Relaxed structures: Hf3Cu2Al7

In Hf3Cu2Al7, one Cu atom in 6 was replaced by Mn, Pd or Ag. All runs used one cell of 36 atoms, in which the atoms and the lattice relaxed.

Hf3Cu2Al7 (C2/m), relaxed in r2SCAN:
{"group": "C2/m", "cell": {"a": 9.082, "b": 5.244, "c": 8.636, "beta": 110.51}, "sites": [["Al", "2d", 0, 0.5, 0.5], ["Al", "4i", 0.0831, 0.5, 0.2407], ["Al", "8j", 0.1711, 0.2457, 0.759], ["Cu", "4i", 0.166, 0.5, 0.9969], ["Hf", "2a", 0, 0, 0], ["Hf", "4i", 0.1429, 0, 0.4292]]}

Hf3Cu2Al7 (C2/m), relaxed in PBEsol:
{"group": "C2/m", "cell": {"a": 9.058, "b": 5.231, "c": 8.613, "beta": 110.52}, "sites": [["Al", "2d", 0, 0.5, 0.5], ["Al", "4i", 0.0832, 0.5, 0.2408], ["Al", "8j", 0.1712, 0.2456, 0.7589], ["Cu", "4i", 0.166, 0.5, 0.9968], ["Hf", "2a", 0, 0, 0], ["Hf", "4i", 0.143, 0, 0.4293]]}

Hf3Cu2Al7 (C2/m), relaxed in r2SCAN+rVV10:
{"group": "C2/m", "cell": {"a": 9.062, "b": 5.232, "c": 8.62, "beta": 110.5}, "sites": [["Al", "2d", 0, 0.5, 0.5], ["Al", "4i", 0.0831, 0.5, 0.2407], ["Al", "8j", 0.1711, 0.2457, 0.759], ["Cu", "4i", 0.166, 0.5, 0.997], ["Hf", "2a", 0, 0, 0], ["Hf", "4i", 0.143, 0, 0.4292]]}

Hf3Cu2Al7 (C2/m), relaxed in HSE06:
{"group": "C2/m", "cell": {"a": 9.119, "b": 5.265, "c": 8.659, "beta": 110.54}, "sites": [["Al", "2d", 0, 0.5, 0.5], ["Al", "4i", 0.0836, 0.5, 0.2415], ["Al", "8j", 0.171, 0.2454, 0.7582], ["Cu", "4i", 0.1659, 0.5, 0.9964], ["Hf", "2a", 0, 0, 0], ["Hf", "4i", 0.1428, 0, 0.4289]]}

Hf3Cu2Al7 (C2/m), relaxed in HSE12s:
{"group": "C2/m", "cell": {"a": 9.125, "b": 5.268, "c": 8.66, "beta": 110.56}, "sites": [["Al", "2d", 0, 0.5, 0.5], ["Al", "4i", 0.0837, 0.5, 0.2418], ["Al", "8j", 0.1709, 0.2454, 0.7579], ["Cu", "4i", 0.1658, 0.5, 0.9964], ["Hf", "2a", 0, 0, 0], ["Hf", "4i", 0.1428, 0, 0.4286]]}

Mn substituting for Cu in Hf3Cu2Al7 (C2/m), 1 in 6, relaxed in r2SCAN:
36
Lattice="2.6121 -1.5081 -8.1636 -7.8282 -4.5134 0.0006 -7.8335 4.5227 0.0012" pbc="T T T"
Hf -5.1 2.944 -8.16
Cu -5.224 -3.001 -8.139
Cu -7.842 1.511 -8.138
Mn -2.601 1.501 -8.134
Al -6.551 -3.763 -6.179
Al -3.897 -3.784 -6.183
Al -10.44 -1.491 -6.22
Al -5.207 -1.481 -6.168
Al -0.011 -1.481 -6.179
Al -9.15 0.737 -6.167
Al -1.297 0.749 -6.208
Al -6.5 0.754 -6.183
Al -3.924 0.751 -6.221
Hf -7.824 -1.498 -4.63
Hf -2.609 -1.511 -4.631
Hf -5.226 3.017 -4.646
Al -5.219 -3.035 -4.074
Al -7.809 1.524 -4.073
Al -2.631 1.519 -4.072
Hf -10.438 0.005 -3.539
Hf -5.218 0.001 -3.539
Hf -0.004 0.002 -3.54
Al -6.552 -2.253 -1.983
Al -3.885 -2.254 -1.991
Al -9.12 -2.233 -1.984
Al -7.818 -0.022 -1.99
Al -2.621 -0.021 -1.985
Al -9.153 2.287 -1.983
Al -13.051 -0.034 -1.938
Al -6.49 2.284 -1.938
Al -3.951 2.281 -1.944
Cu -5.21 -2.999 -0.026
Hf -10.567 -0.066 -0.001
Hf -5.22 0.148 -0.001
Cu -7.836 1.498 -0.025
Cu -2.61 1.507 -0.021

Mn substituting for Cu in Hf3Cu2Al7 (C2/m), 1 in 6, relaxed in PBEsol:
36
Lattice="2.6048 -1.5039 -8.1415 -7.8067 -4.501 0.0005 -7.8121 4.5103 0.001" pbc="T T T"
Cu -5.21 -2.99 -8.116
Cu -7.822 1.506 -8.115
Mn -2.592 1.496 -8.111
Hf -5.083 2.935 -8.137
Al -6.533 -3.754 -6.164
Al -3.886 -3.773 -6.169
Al -10.412 -1.485 -6.202
Al -5.194 -1.476 -6.151
Al -0.01 -1.477 -6.164
Al -9.126 0.735 -6.151
Al -3.915 0.748 -6.202
Al -1.292 0.746 -6.188
Al -6.482 0.751 -6.168
Hf -7.802 -1.494 -4.616
Hf -2.602 -1.507 -4.616
Hf -5.212 3.009 -4.632
Al -5.205 -3.028 -4.063
Al -7.787 1.521 -4.062
Al -2.624 1.515 -4.061
Hf -10.408 0.006 -3.532
Hf -5.204 0 -3.533
Hf -0.005 0.003 -3.534
Al -9.094 -2.227 -1.978
Al -6.534 -2.247 -1.977
Al -3.874 -2.248 -1.986
Al -7.797 -0.022 -1.985
Al -2.613 -0.022 -1.978
Al -9.128 2.281 -1.976
Al -13.016 -0.033 -1.933
Al -6.474 2.277 -1.934
Al -3.94 2.275 -1.941
Cu -5.194 -2.993 -0.027
Hf -10.541 -0.068 -0.001
Hf -5.206 0.151 -0.002
Cu -7.812 1.494 -0.026
Cu -2.607 1.505 -0.022

Mn substituting for Cu in Hf3Cu2Al7 (C2/m), 1 in 6, relaxed in r2SCAN+rVV10:
36
Lattice="2.6061 -1.5046 -8.1467 -7.8111 -4.5043 0.0005 -7.8158 4.5125 0.0011" pbc="T T T"
Cu -5.212 -2.995 -8.122
Cu -7.823 1.507 -8.121
Mn -2.595 1.498 -8.117
Hf -5.094 2.941 -8.143
Al -6.536 -3.756 -6.166
Al -3.888 -3.776 -6.171
Al -10.417 -1.488 -6.207
Al -5.197 -1.478 -6.156
Al -0.01 -1.478 -6.167
Al -9.13 0.735 -6.156
Al -3.915 0.749 -6.208
Al -1.294 0.747 -6.195
Al -6.486 0.751 -6.171
Hf -7.807 -1.496 -4.622
Hf -2.603 -1.508 -4.622
Hf -5.214 3.01 -4.637
Al -5.208 -3.029 -4.065
Al -7.792 1.52 -4.065
Al -2.625 1.515 -4.064
Hf -10.414 0.004 -3.531
Hf -5.206 0 -3.531
Hf -0.004 0.002 -3.532
Al -9.1 -2.23 -1.979
Al -6.537 -2.248 -1.979
Al -3.877 -2.249 -1.986
Al -7.802 -0.022 -1.985
Al -2.614 -0.021 -1.98
Al -9.133 2.281 -1.978
Al -13.022 -0.035 -1.934
Al -6.476 2.278 -1.935
Al -3.942 2.276 -1.94
Cu -5.199 -2.994 -0.026
Hf -10.537 -0.064 -0.001
Hf -5.209 0.141 -0.001
Cu -7.818 1.495 -0.025
Cu -2.605 1.504 -0.021

Mn substituting for Cu in Hf3Cu2Al7 (C2/m), 1 in 6, relaxed in HSE06:
36
Lattice="2.6222 -1.5139 -8.1856 -7.8542 -4.5262 0.0011 -7.8615 4.5389 0.0021" pbc="T T T"
Cu -5.243 -3.008 -8.155
Cu -0.01 -3.02 -8.156
Mn -2.604 1.504 -8.156
Hf -5.089 2.938 -8.178
Al -10.477 -1.499 -6.254
Al -3.933 0.758 -6.255
Al -6.578 -3.77 -6.181
Al -3.911 -3.803 -6.186
Al -5.217 -1.483 -6.164
Al -0.017 -1.483 -6.182
Al -9.178 0.733 -6.163
Al -6.516 0.763 -6.184
Al -1.306 0.754 -6.239
Hf -5.245 3.028 -4.656
Hf -7.849 -1.502 -4.64
Hf -2.617 -1.517 -4.641
Al -5.236 -3.055 -4.08
Al -7.827 1.536 -4.079
Al -2.647 1.528 -4.091
Hf -10.474 0.005 -3.545
Hf -5.234 0.003 -3.546
Hf -0.003 0.002 -3.548
Al -6.579 -2.264 -2
Al -3.892 -2.266 -2.01
Al -9.153 -2.232 -2.007
Al -7.838 -0.023 -2.009
Al -2.636 -0.022 -2.008
Al -9.183 2.303 -1.999
Al -13.096 -0.036 -1.927
Al -6.509 2.295 -1.928
Al -3.969 2.291 -1.943
Cu -5.225 -2.98 -0.029
Hf -10.635 -0.084 -0.001
Hf -5.238 0.187 -0.002
Cu -7.886 1.489 -0.028
Cu -2.598 1.5 -0.026

Mn substituting for Cu in Hf3Cu2Al7 (C2/m), 1 in 6, relaxed in HSE12s:
36
Lattice="2.6241 -1.515 -8.1783 -7.8583 -4.5276 0.0012 -7.8665 4.5417 0.0025" pbc="T T T"
Hf -5.111 2.951 -8.166
Cu -5.245 -3.008 -8.146
Cu -7.876 1.519 -8.145
Mn -2.602 1.502 -8.142
Al -10.483 -1.504 -6.263
Al -3.931 0.761 -6.264
Al -6.583 -3.77 -6.173
Al -3.913 -3.807 -6.178
Al -5.217 -1.482 -6.155
Al -0.018 -1.484 -6.174
Al -9.183 0.731 -6.154
Al -6.518 0.764 -6.177
Al -1.31 0.756 -6.243
Hf -5.25 3.031 -4.656
Hf -7.852 -1.501 -4.638
Hf -2.618 -1.519 -4.64
Al -5.239 -3.059 -4.075
Al -7.829 1.539 -4.073
Al -2.65 1.53 -4.09
Hf -10.481 0.004 -3.537
Hf -5.236 0.006 -3.539
Hf -0.002 0.001 -3.539
Al -6.582 -2.264 -1.999
Al -3.893 -2.267 -2.009
Al -9.158 -2.233 -2.007
Al -7.842 -0.022 -2.008
Al -2.636 -0.022 -2.008
Al -9.189 2.305 -1.998
Al -13.105 -0.038 -1.917
Al -6.512 2.299 -1.918
Al -3.972 2.293 -1.941
Cu -5.227 -2.98 -0.03
Hf -10.631 -0.078 0.003
Hf -5.24 0.176 0.002
Cu -7.891 1.489 -0.029
Cu -2.6 1.501 -0.028

Pd substituting for Cu in Hf3Cu2Al7 (C2/m), 1 in 6, relaxed in r2SCAN:
36
Lattice="2.6197 -1.5125 -8.1359 -7.862 -4.5411 -0.0002 -7.8602 4.5381 -0.0004" pbc="T T T"
Cu -5.239 -3.033 -8.114
Hf -7.837 -1.499 -8.132
Hf -2.622 -1.543 -8.131
Cu -7.854 1.512 -8.115
Pd -2.625 1.516 -8.109
Al -6.575 -3.795 -6.176
Al -3.909 -3.797 -6.175
Al -5.24 -1.488 -6.183
Al -0.003 -1.487 -6.176
Al -9.193 0.741 -6.184
Al -6.528 0.743 -6.176
Al -10.48 -1.48 -6.127
Al -3.96 0.737 -6.127
Al -1.28 0.739 -6.132
Hf -7.86 -1.513 -4.639
Hf -2.622 -1.516 -4.638
Hf -5.243 3.027 -4.647
Al -5.241 -3.018 -4.076
Al -7.869 1.506 -4.076
Al -2.613 1.509 -4.054
Hf -10.477 0.004 -3.497
Hf -5.244 -0.008 -3.496
Hf -0.001 0 -3.499
Al -9.155 -2.255 -1.956
Al -6.575 -2.266 -1.965
Al -3.91 -2.263 -1.96
Al -13.102 -0.023 -2.006
Al -7.857 -0.024 -1.96
Al -2.626 -0.023 -1.956
Al -9.187 2.286 -1.965
Al -6.532 2.279 -2.006
Al -3.949 2.28 -1.996
Hf -0.024 0.014 -0.005
Cu -13.107 1.466 -0.025
Cu -7.825 1.539 -0.025
Cu -2.655 1.533 -0.02

Pd substituting for Cu in Hf3Cu2Al7 (C2/m), 1 in 6, relaxed in PBEsol:
36
Lattice="2.6121 -1.5081 -8.1149 -7.839 -4.5281 -0.0002 -7.8371 4.5248 -0.0004" pbc="T T T"
Cu -5.222 -3.025 -8.092
Hf -7.814 -1.496 -8.111
Hf -2.614 -1.538 -8.111
Cu -7.83 1.507 -8.093
Pd -2.618 1.512 -8.088
Al -6.557 -3.784 -6.161
Al -3.897 -3.786 -6.16
Al -5.225 -1.483 -6.17
Al -0.003 -1.483 -6.161
Al -9.167 0.738 -6.17
Al -6.508 0.74 -6.16
Al -10.449 -1.476 -6.108
Al -3.948 0.735 -6.108
Al -1.276 0.737 -6.114
Hf -7.836 -1.508 -4.624
Hf -2.614 -1.512 -4.624
Hf -5.228 3.019 -4.633
Al -5.225 -3.007 -4.067
Al -7.847 1.5 -4.067
Al -2.604 1.503 -4.042
Hf -10.445 0.005 -3.49
Hf -5.229 -0.009 -3.489
Hf -0.001 0.001 -3.492
Al -6.556 -2.26 -1.959
Al -3.898 -2.258 -1.954
Al -13.063 -0.024 -2.004
Al -7.833 -0.024 -1.954
Al -9.16 2.28 -1.96
Al -6.512 2.273 -2.004
Al -3.938 2.274 -1.993
Al -9.128 -2.248 -1.949
Al -2.619 -0.024 -1.949
Hf -0.024 0.014 -0.005
Cu -13.07 1.453 -0.026
Cu -7.795 1.539 -0.026
Cu -2.654 1.533 -0.021

Pd substituting for Cu in Hf3Cu2Al7 (C2/m), 1 in 6, relaxed in r2SCAN+rVV10:
36
Lattice="2.6138 -1.5091 -8.1208 -7.8439 -4.5304 -0.0002 -7.8423 4.5278 -0.0004" pbc="T T T"
Cu -5.226 -3.026 -8.099
Hf -7.82 -1.497 -8.116
Hf -2.615 -1.538 -8.116
Cu -7.836 1.509 -8.1
Pd -2.62 1.513 -8.095
Al -6.56 -3.786 -6.165
Al -3.9 -3.788 -6.164
Al -5.228 -1.485 -6.173
Al -0.003 -1.484 -6.165
Al -9.172 0.74 -6.173
Al -6.513 0.741 -6.164
Al -10.456 -1.477 -6.115
Al -3.951 0.735 -6.115
Al -1.277 0.737 -6.12
Hf -7.842 -1.509 -4.63
Hf -2.615 -1.512 -4.63
Hf -5.231 3.02 -4.639
Al -5.228 -3.01 -4.069
Al -7.851 1.503 -4.069
Al -2.607 1.505 -4.047
Hf -10.453 0.005 -3.49
Hf -5.232 -0.008 -3.49
Hf -0.001 0 -3.492
Al -6.56 -2.261 -1.961
Al -3.901 -2.258 -1.956
Al -9.134 -2.25 -1.952
Al -13.071 -0.023 -2.003
Al -7.839 -0.023 -1.956
Al -2.62 -0.023 -1.952
Al -9.166 2.281 -1.961
Al -6.518 2.273 -2.003
Al -3.939 2.274 -1.992
Hf -0.023 0.013 -0.003
Cu -13.078 1.462 -0.025
Cu -7.806 1.537 -0.025
Cu -2.649 1.529 -0.02

Pd substituting for Cu in Hf3Cu2Al7 (C2/m), 1 in 6, relaxed in HSE06:
36
Lattice="2.6292 -1.518 -8.1524 -7.89 -4.5572 -0.0002 -7.8883 4.5543 -0.0003" pbc="T T T"
Hf -7.872 -1.509 -8.15
Cu -5.259 -3.045 -8.126
Hf -2.631 -1.54 -8.15
Cu -7.883 1.52 -8.127
Pd -2.633 1.52 -8.124
Al -6.601 -3.808 -6.179
Al -3.921 -3.812 -6.179
Al -5.259 -1.492 -6.185
Al -0.004 -1.49 -6.178
Al -9.228 0.743 -6.186
Al -6.55 0.745 -6.179
Al -10.517 -1.486 -6.141
Al -3.973 0.739 -6.14
Al -1.285 0.742 -6.145
Hf -7.889 -1.518 -4.65
Hf -2.631 -1.52 -4.65
Hf -5.261 3.037 -4.657
Al -5.259 -3.031 -4.082
Al -7.895 1.513 -4.082
Al -2.624 1.515 -4.065
Hf -10.515 0.004 -3.5
Hf -5.262 -0.007 -3.5
Hf 0.001 0 -3.503
Al -9.186 -2.263 -1.97
Al -6.601 -2.274 -1.976
Al -3.921 -2.27 -1.973
Al -13.148 -0.026 -2.009
Al -7.885 -0.026 -1.973
Al -2.635 -0.025 -1.97
Al -9.221 2.297 -1.976
Al -6.553 2.288 -2.009
Al -3.965 2.289 -2.001
Hf -0.016 0.009 -0.011
Cu -13.153 1.478 -0.028
Cu -7.858 1.54 -0.028
Cu -2.659 1.535 -0.024

Pd substituting for Cu in Hf3Cu2Al7 (C2/m), 1 in 6, relaxed in HSE12s:
36
Lattice="2.6311 -1.519 -8.1503 -7.895 -4.5598 -0.0001 -7.8936 4.5574 -0.0002" pbc="T T T"
Cu -5.262 -3.044 -8.123
Hf -7.881 -1.513 -8.148
Hf -2.632 -1.536 -8.148
Cu -7.889 1.519 -8.123
Pd -2.635 1.521 -8.122
Al -6.605 -3.811 -6.175
Al -3.924 -3.814 -6.174
Al -5.262 -1.493 -6.18
Al -0.004 -1.491 -6.175
Al -9.233 0.744 -6.18
Al -6.554 0.745 -6.174
Al -10.524 -1.488 -6.142
Al -3.975 0.741 -6.142
Al -1.287 0.743 -6.146
Hf -7.894 -1.519 -4.651
Hf -2.633 -1.521 -4.651
Hf -5.264 3.039 -4.658
Al -5.263 -3.034 -4.08
Al -7.899 1.515 -4.08
Al -2.627 1.517 -4.066
Hf -10.522 0.004 -3.496
Hf -5.266 -0.006 -3.496
Hf 0.001 -0.001 -3.499
Al -9.192 -2.264 -1.972
Al -6.605 -2.275 -1.978
Al -3.923 -2.271 -1.976
Al -13.157 -0.026 -2.006
Al -7.89 -0.026 -1.976
Al -2.636 -0.025 -1.972
Al -9.227 2.298 -1.978
Al -6.557 2.29 -2.006
Al -3.968 2.291 -2
Hf -0.013 0.008 -0.009
Cu -13.16 1.485 -0.028
Cu -7.868 1.537 -0.028
Cu -2.656 1.534 -0.025

Ag substituting for Cu in Hf3Cu2Al7 (C2/m), 1 in 6, relaxed in r2SCAN:
36
Lattice="2.6257 -1.516 -8.1486 -7.8807 -4.5512 -0.0005 -7.8795 4.5493 -0.001" pbc="T T T"
Cu -5.247 -3.042 -8.129
Cu -7.87 1.514 -8.13
Ag -2.642 1.525 -8.11
Al -6.587 -3.806 -6.196
Al -3.916 -3.801 -6.195
Al -5.257 -1.491 -6.213
Al 0.002 -1.493 -6.195
Al -9.218 0.747 -6.213
Al -6.547 0.741 -6.195
Al -10.504 -1.467 -6.085
Al -3.983 0.73 -6.084
Al -1.268 0.732 -6.101
Hf -5.261 3.038 -4.659
Hf -7.875 -1.514 -4.645
Hf -2.628 -1.524 -4.644
Al -5.253 -3.005 -4.094
Al -7.904 1.5 -4.094
Al -2.602 1.502 -4.048
Hf -10.497 0.008 -3.498
Hf -5.257 -0.014 -3.498
Hf -0.005 0.003 -3.501
Al -13.134 -0.015 -2.055
Al -6.555 2.282 -2.054
Al -6.59 -2.271 -1.962
Al -3.92 -2.271 -1.954
Al -7.874 -0.022 -1.954
Al -9.209 2.291 -1.963
Al -3.955 2.283 -2.032
Al -9.176 -2.258 -1.945
Al -2.634 -0.025 -1.945
Hf -5.253 -0.074 -0.002
Hf -10.443 0.035 -0.003
Hf -0.066 0.038 -0.011
Cu -13.145 1.438 -0.027
Cu -2.683 1.549 -0.019
Cu -7.819 1.565 -0.027

Ag substituting for Cu in Hf3Cu2Al7 (C2/m), 1 in 6, relaxed in PBEsol:
36
Lattice="2.6186 -1.5119 -8.125 -7.8589 -4.5389 -0.0004 -7.8576 4.5366 -0.0007" pbc="T T T"
Cu -5.231 -3.036 -8.104
Cu -7.845 1.509 -8.105
Ag -2.637 1.522 -8.086
Al -6.569 -3.796 -6.178
Al -3.904 -3.791 -6.176
Al -5.242 -1.486 -6.199
Al 0.002 -1.488 -6.178
Al -9.193 0.744 -6.199
Al -6.528 0.738 -6.177
Al -10.475 -1.464 -6.063
Al -3.971 0.728 -6.063
Al -1.265 0.73 -6.083
Hf -7.852 -1.509 -4.63
Hf -2.62 -1.521 -4.629
Hf -5.248 3.03 -4.644
Al -5.237 -2.993 -4.083
Al -7.886 1.493 -4.084
Al -2.592 1.496 -4.034
Hf -10.467 0.009 -3.488
Hf -5.243 -0.015 -3.488
Hf -0.006 0.003 -3.492
Al -13.098 -0.017 -2.053
Al -6.535 2.276 -2.052
Al -6.572 -2.266 -1.956
Al -9.183 2.286 -1.957
Al -3.946 2.278 -2.028
Al -9.152 -2.25 -1.937
Al -3.908 -2.266 -1.945
Al -7.851 -0.021 -1.946
Al -2.629 -0.025 -1.937
Hf -5.238 -0.076 -0.001
Hf -10.412 0.035 -0.002
Hf -0.068 0.039 -0.01
Cu -13.112 1.423 -0.028
Cu -2.682 1.549 -0.019
Cu -7.789 1.568 -0.028

Ag substituting for Cu in Hf3Cu2Al7 (C2/m), 1 in 6, relaxed in r2SCAN+rVV10:
36
Lattice="2.6198 -1.5125 -8.1332 -7.862 -4.5402 -0.0004 -7.8611 4.5386 -0.0008" pbc="T T T"
Cu -5.234 -3.035 -8.114
Cu -7.851 1.511 -8.114
Ag -2.636 1.522 -8.095
Al -6.571 -3.797 -6.184
Al -3.907 -3.791 -6.183
Al -5.244 -1.487 -6.201
Al 0.002 -1.49 -6.184
Al -9.196 0.745 -6.202
Al -6.532 0.739 -6.183
Al -10.48 -1.463 -6.074
Al -3.974 0.728 -6.073
Al -1.266 0.731 -6.09
Hf -7.856 -1.51 -4.636
Hf -2.621 -1.52 -4.635
Hf -5.249 3.03 -4.65
Al -5.24 -2.998 -4.086
Al -7.886 1.497 -4.086
Al -2.596 1.499 -4.04
Hf -10.473 0.008 -3.491
Hf -5.245 -0.013 -3.491
Hf -0.005 0.003 -3.494
Al -13.103 -0.015 -2.05
Al -6.574 -2.265 -1.958
Al -7.856 -0.021 -1.95
Al -9.188 2.286 -1.959
Al -6.54 2.276 -2.05
Al -3.946 2.278 -2.028
Al -9.155 -2.252 -1.941
Al -3.91 -2.265 -1.95
Al -2.628 -0.025 -1.941
Hf -5.241 -0.072 -0.003
Hf -10.42 0.034 -0.003
Hf -0.064 0.037 -0.008
Cu -13.115 1.434 -0.027
Cu -2.677 1.545 -0.018
Cu -7.8 1.562 -0.026

Ag substituting for Cu in Hf3Cu2Al7 (C2/m), 1 in 6, relaxed in HSE06:
36
Lattice="2.6354 -1.5215 -8.1685 -7.9102 -4.5683 -0.0006 -7.9091 4.5663 -0.0012" pbc="T T T"
Cu -5.27 -3.053 -8.145
Cu -7.901 1.522 -8.146
Ag -2.651 1.531 -8.126
Al -6.613 -3.822 -6.203
Al -3.929 -3.815 -6.203
Al -5.278 -1.495 -6.22
Al 0.002 -1.496 -6.202
Al -6.571 0.742 -6.203
Al -9.255 0.75 -6.221
Al -10.543 -1.471 -6.095
Al -3.999 0.732 -6.095
Al -1.273 0.735 -6.111
Hf -7.906 -1.52 -4.658
Hf -2.638 -1.528 -4.657
Hf -5.281 3.049 -4.671
Al -5.272 -3.016 -4.104
Al -7.934 1.506 -4.104
Al -2.612 1.508 -4.059
Hf -10.537 0.009 -3.505
Hf -5.277 -0.014 -3.505
Hf -0.005 0.003 -3.509
Al -13.184 -0.018 -2.065
Al -6.577 2.292 -2.064
Al -9.209 -2.266 -1.958
Al -6.617 -2.279 -1.974
Al -3.932 -2.278 -1.968
Al -7.904 -0.024 -1.968
Al -2.643 -0.026 -1.958
Al -9.245 2.302 -1.975
Al -3.972 2.293 -2.043
Hf -5.274 -0.072 -0.001
Hf -10.485 0.035 -0.002
Hf -0.061 0.035 -0.009
Cu -13.192 1.442 -0.032
Cu -7.846 1.569 -0.031
Cu -2.693 1.555 -0.023

Ag substituting for Cu in Hf3Cu2Al7 (C2/m), 1 in 6, relaxed in HSE12s:
36
Lattice="2.6374 -1.5227 -8.1683 -7.9153 -4.5706 -0.0005 -7.9146 4.5695 -0.0011" pbc="T T T"
Cu -5.273 -3.052 -8.144
Cu -7.909 1.522 -8.145
Ag -2.652 1.531 -8.126
Al -6.617 -3.824 -6.2
Al -3.932 -3.817 -6.2
Al -5.282 -1.495 -6.215
Al 0.002 -1.497 -6.199
Al -6.576 0.743 -6.201
Al -9.261 0.751 -6.216
Al -10.551 -1.471 -6.096
Al -4.002 0.733 -6.095
Al -1.273 0.735 -6.111
Hf -7.911 -1.521 -4.66
Hf -2.639 -1.529 -4.659
Hf -5.284 3.051 -4.673
Al -5.276 -3.019 -4.103
Al -7.939 1.508 -4.103
Al -2.614 1.509 -4.06
Hf -10.545 0.009 -3.503
Hf -5.281 -0.013 -3.502
Hf -0.004 0.002 -3.506
Al -13.193 -0.018 -2.064
Al -6.582 2.294 -2.064
Al -9.214 -2.268 -1.961
Al -6.621 -2.279 -1.976
Al -3.935 -2.278 -1.971
Al -7.91 -0.024 -1.972
Al -2.644 -0.026 -1.96
Al -9.252 2.303 -1.976
Al -3.975 2.295 -2.044
Hf -5.277 -0.068 -0.001
Hf -10.495 0.033 -0.001
Hf -0.059 0.034 -0.008
Cu -13.199 1.449 -0.032
Cu -7.855 1.566 -0.032
Cu -2.691 1.554 -0.024
